Fe2Ir3B (P4332)

The starting structure is that of Li2Pt3B (P4332), with Li replaced by Fe, and Pt replaced by Ir.

Method
VASP relaxed the atoms and the lattice in PBE, with PBE PAW potentials (B, Fe_pv, Ir), a 520 eV cutoff, Gaussian smearing of 0.1 eV and 4×4×4 k-points along the computed cell's own vectors. The spins are collinear and spin–orbit coupling is left out, so no moment has an orbital part. An atom's moment is the part within a sphere round it, so the atoms' moments needn't add up to the cell's. In a test, such moments on V to Ni lay typically 0.2 to 0.4 μB from measured ordered moments. In a test, a search of spin orders like the one below ended with antiparallel spins for three in four known antiferromagnets, and with parallel ones for seven in eight ferromagnets.

Computing times, on virtual CPUs of a shared Intel Xeon server
Method | k-points | Work | Runs | Total CPU time
PBE (VASP) | 4×4×4 | 1 cell of 24 atoms, relaxed | 4 | 1.9 h
A total includes any relaxation, mostly from another method's geometry, and further runs for band edges, spin states, other properties or references, whose cells and meshes can differ.

The PBE formation energy is against the pure elements, each relaxed by the same method, and has no fitted corrections. In a test on known compounds, such values lay typically 0.05 eV per atom from measured enthalpies, and over 0.18 in one case of ten. It doesn't show whether the crystal is stable against other compounds.

Results
Net spin moment of the 24-atom cell: PBE gives 27.57 μB
Formation energy: PBE gives −0.004 eV/atom
Volume: PBE gives 12.72 Å³ per atom

In PBE the state given has parallel spins, and no gap or one of under 0.1 eV. Its spins started with sizes of 3 μB on Fe. The crystal was first relaxed from a start with parallel spins, and two other patterns of signs were then tried at that geometry. The first state is the one given. The nearest other had antiparallel spins that don't cancel, with a net moment of 20.08 μB for this cell, and lay 1 meV per atom of Fe above it. So small a difference leaves the true order open. The relaxation kept the symmetry of the atoms and their starting spins. Any distortions of under 0.02 Å were then averaged out.

Structure
The crystal is cubic (P4332). Its 24-atom cell in fractional coordinates:
a, b, c = 6.733, 6.733, 6.733 Å; α, β, γ = 90°, 90°, 90°
B 0.875 0.375 0.125
B 0.375 0.125 0.875
B 0.625 0.625 0.625
B 0.125 0.875 0.375
Fe 0.3093 0.3093 0.3093
Fe 0.0593 0.4407 0.5593
Fe 0.5593 0.0593 0.4407
Fe 0.4407 0.5593 0.0593
Fe 0.1907 0.6907 0.8093
Fe 0.9407 0.9407 0.9407
Fe 0.8093 0.1907 0.6907
Fe 0.6907 0.8093 0.1907
Ir 0.1974 0.0526 0.625
Ir 0.4474 0.375 0.6974
Ir 0.0526 0.625 0.1974
Ir 0.9474 0.125 0.3026
Ir 0.3026 0.9474 0.125
Ir 0.6974 0.4474 0.375
Ir 0.5526 0.875 0.8026
Ir 0.625 0.1974 0.0526
Ir 0.375 0.6974 0.4474
Ir 0.875 0.8026 0.5526
Ir 0.125 0.3026 0.9474
Ir 0.8026 0.5526 0.875

Spin moments in μB, in the same order of atoms:
PBE: −0.01 −0.01 −0.01 −0.01 2.91 2.91 2.91 2.91 2.91 2.91 2.91 2.91 0.35 0.35 0.35 0.35 0.35 0.35 0.35 0.35 0.35 0.35 0.35 0.35